Crystal record: Ta2NbMoSe8 (P-6m2)

The starting structure is that of MoSe2 (P6_3/mmc), with 1/2 of the Mo replaced by Ta and 1/4 of the Mo replaced by Nb in one ordered arrangement.

Method
Our DFT code relaxed the cell in r2SCAN+rVV10, with our DFT code's soft PAW datasets, plane waves to 500 eV, Gaussian smearing of 0.1 eV. That geometry also served for the hybrid HSE06 (our DFT code). A copy was also relaxed with rVV10 (our DFT code).

Computing times, on virtual CPUs of a shared AMD EPYC server
Method | k-points | One run
r2SCAN+rVV10 (our DFT code) | 10×10×1 | 89 s on 1 CPU
r2SCAN+rVV10 (VASP) | 10×10×1 | not given
rVV10 (our DFT code) | 10×10×1 | 50 s on 1 CPU
r2SCAN (our DFT code) | 10×10×1 | 49 s on 1 CPU
HSE06 (our DFT code) | 10×10×1 | 2.5 min on 6 CPUs
One run is the wall time to compute the 12-atom cell from scratch, at fixed geometry with those k-points, plus any analysis of its bands, orbitals and charges, which differs between methods.

HSE06 tends to make a metal's bands too wide and its moments too large, so a GGA is often nearer to measurement. The density of states is a broadened average over interpolated bands, and can be 20% or more from the value at the Fermi level itself.

Structure
The crystal is hexagonal (P-6m2). Its primitive cell in POSCAR format:
Ta2NbMoSe8
1.0
1.7087 2.9596 0
-3.4174 0 0
0 0 26.0329
Se Nb Mo Ta
8 1 1 2
Direct
0.6667 0.3333 0.0623
0.3333 0.6667 0.815
0.6667 0.3333 0.9377
0.3333 0.6667 0.6865
0.6667 0.3333 0.5645
0.3333 0.6667 0.3135
0.6667 0.3333 0.4355
0.3333 0.6667 0.185
0.3333 0.6667 0.5
0.3333 0.6667 0
0.6667 0.3333 0.7508
0.6667 0.3333 0.2492

Properties
Formation energy (eV/atom): r2SCAN+rVV10 gives −0.889, rVV10 gives −0.704
Bulk modulus (GPa): rVV10 gives 47
Density of states within 0.4 eV of E_F (states/eV per atom): r2SCAN+rVV10 gives 0.51, rVV10 gives 0.57, HSE06 gives 0.43
Shear modulus (GPa): rVV10 gives 22

Stability
At 0 K, rVV10 finds no imaginary vibration at the zone centre.